Relaxed structures: BaPt2P

Biaxial strain was applied to BaPt2P in the (110) plane. Positive strain is tensile. Indices refer to the conventional cell of the ordered crystal (I41/amd). The atoms and the rest of the lattice relaxed, so that the only stress is the imposed one.

BaPt2P (I41/amd), relaxed in PBEsol (our DFT code):
{"group": "I4_1/amd", "origin": 2, "cell": {"a": 5.212, "c": 15.123}, "sites": [["Ba", "4b", 0, 0.25, 0.375], ["P", "4a", 0, 0.25, 0.875], ["Pt", "8c", 0, 0, 0]]}

BaPt2P (I41/amd), relaxed in HSE06 (our DFT code):
{"group": "I4_1/amd", "origin": 2, "cell": {"a": 5.256, "c": 15.166}, "sites": [["Ba", "4b", 0, 0.25, 0.375], ["P", "4a", 0, 0.25, 0.875], ["Pt", "8c", 0, 0, 0]]}

BaPt2P (I41/amd), relaxed in LDA (SIESTA):
{"group": "I4_1/amd", "origin": 2, "cell": {"a": 5.156, "c": 15.174}, "sites": [["Ba", "4b", 0, 0.25, 0.375], ["P", "4a", 0, 0.25, 0.875], ["Pt", "8c", 0, 0, 0]]}

BaPt2P (I41/amd), +1.5% biaxial strain in the (110) plane, relaxed in r2SCAN (our DFT code):
{"group": "Fddd", "origin": 2, "cell": {"a": 7.261, "b": 7.535, "c": 15.419}, "sites": [["Ba", "8b", 0.125, 0.125, 0.625], ["P", "8a", 0.125, 0.125, 0.125], ["Pt", "16c", 0, 0, 0]]}

BaPt2P (I41/amd), +1.5% biaxial strain in the (110) plane, relaxed in PBEsol (our DFT code):
{"group": "Fddd", "origin": 2, "cell": {"a": 7.204, "b": 7.481, "c": 15.35}, "sites": [["Ba", "8b", 0.125, 0.125, 0.625], ["P", "8a", 0.125, 0.125, 0.125], ["Pt", "16c", 0, 0, 0]]}

BaPt2P (I41/amd), +1.5% biaxial strain in the (110) plane, relaxed in HSE06 (our DFT code):
{"group": "Fddd", "origin": 2, "cell": {"a": 7.266, "b": 7.544, "c": 15.393}, "sites": [["Ba", "8b", 0.125, 0.125, 0.625], ["P", "8a", 0.125, 0.125, 0.125], ["Pt", "16c", 0, 0, 0]]}

BaPt2P (I41/amd), +1.5% biaxial strain in the (110) plane, relaxed in LDA (SIESTA):
{"group": "Fddd", "origin": 2, "cell": {"a": 7.135, "b": 7.4, "c": 15.402}, "sites": [["Ba", "8b", 0.125, 0.125, 0.625], ["P", "8a", 0.125, 0.125, 0.125], ["Pt", "16c", 0, 0, 0]]}

BaPt2P (I41/amd), +3% biaxial strain in the (110) plane, relaxed in r2SCAN (our DFT code):
{"group": "Fddd", "origin": 2, "cell": {"a": 7.115, "b": 7.647, "c": 15.647}, "sites": [["Ba", "8b", 0.125, 0.125, 0.625], ["P", "8a", 0.125, 0.125, 0.125], ["Pt", "16c", 0, 0, 0]]}

BaPt2P (I41/amd), +3% biaxial strain in the (110) plane, relaxed in PBEsol (our DFT code):
{"group": "Fddd", "origin": 2, "cell": {"a": 7.054, "b": 7.592, "c": 15.576}, "sites": [["Ba", "8b", 0.125, 0.125, 0.625], ["P", "8a", 0.125, 0.125, 0.125], ["Pt", "16c", 0, 0, 0]]}

BaPt2P (I41/amd), +3% biaxial strain in the (110) plane, relaxed in HSE06 (our DFT code):
{"group": "Fddd", "origin": 2, "cell": {"a": 7.117, "b": 7.656, "c": 15.621}, "sites": [["Ba", "8b", 0.125, 0.125, 0.625], ["P", "8a", 0.125, 0.125, 0.125], ["Pt", "16c", 0, 0, 0]]}

BaPt2P (I41/amd), +3% biaxial strain in the (110) plane, relaxed in LDA (SIESTA):
{"group": "Fddd", "origin": 2, "cell": {"a": 6.993, "b": 7.51, "c": 15.629}, "sites": [["Ba", "8b", 0.125, 0.125, 0.625], ["P", "8a", 0.125, 0.125, 0.125], ["Pt", "16c", 0, 0, 0]]}

BaPt2P (I41/amd), +4.5% biaxial strain in the (110) plane, relaxed in r2SCAN (our DFT code):
{"group": "Fddd", "origin": 2, "cell": {"a": 6.985, "b": 7.758, "c": 15.875}, "sites": [["Ba", "8b", 0.125, 0.125, 0.625], ["P", "8a", 0.125, 0.125, 0.125], ["Pt", "16c", 0, 0, 0]]}

BaPt2P (I41/amd), +4.5% biaxial strain in the (110) plane, relaxed in PBEsol (our DFT code):
{"group": "Fddd", "origin": 2, "cell": {"a": 6.92, "b": 7.702, "c": 15.803}, "sites": [["Ba", "8b", 0.125, 0.125, 0.625], ["P", "8a", 0.125, 0.125, 0.125], ["Pt", "16c", 0, 0, 0]]}

BaPt2P (I41/amd), +4.5% biaxial strain in the (110) plane, relaxed in HSE06 (our DFT code):
{"group": "Fddd", "origin": 2, "cell": {"a": 6.985, "b": 7.767, "c": 15.848}, "sites": [["Ba", "8b", 0.125, 0.125, 0.625], ["P", "8a", 0.125, 0.125, 0.125], ["Pt", "16c", 0, 0, 0]]}

BaPt2P (I41/amd), +4.5% biaxial strain in the (110) plane, relaxed in LDA (SIESTA):
{"group": "Fddd", "origin": 2, "cell": {"a": 6.867, "b": 7.619, "c": 15.857}, "sites": [["Ba", "8b", 0.125, 0.125, 0.625], ["P", "8a", 0.125, 0.125, 0.125], ["Pt", "16c", 0, 0, 0]]}

BaPt2P (I41/amd), +4.5% biaxial strain in the (110) plane, other dimensions held, relaxed in r2SCAN (our DFT code):
{"group": "Fddd", "origin": 2, "cell": {"a": 7.424, "b": 7.758, "c": 15.875}, "sites": [["Ba", "8b", 0.125, 0.125, 0.625], ["P", "8a", 0.125, 0.125, 0.125], ["Pt", "16c", 0, 0, 0]]}

BaPt2P (I41/amd), +4.5% biaxial strain in the (110) plane, other dimensions held, relaxed in PBEsol (our DFT code):
{"group": "Fddd", "origin": 2, "cell": {"a": 7.371, "b": 7.702, "c": 15.803}, "sites": [["Ba", "8b", 0.125, 0.125, 0.625], ["P", "8a", 0.125, 0.125, 0.125], ["Pt", "16c", 0, 0, 0]]}

BaPt2P (I41/amd), +4.5% biaxial strain in the (110) plane, other dimensions held, relaxed in HSE06 (our DFT code):
{"group": "Fddd", "origin": 2, "cell": {"a": 7.433, "b": 7.767, "c": 15.848}, "sites": [["Ba", "8b", 0.125, 0.125, 0.625], ["P", "8a", 0.125, 0.125, 0.125], ["Pt", "16c", 0, 0, 0]]}

BaPt2P (I41/amd), +4.5% biaxial strain in the (110) plane, other dimensions held, relaxed in LDA (SIESTA):
{"group": "Fddd", "origin": 2, "cell": {"a": 7.291, "b": 7.619, "c": 15.857}, "sites": [["Ba", "8b", 0.125, 0.125, 0.625], ["P", "8a", 0.125, 0.125, 0.125], ["Pt", "16c", 0, 0, 0]]}
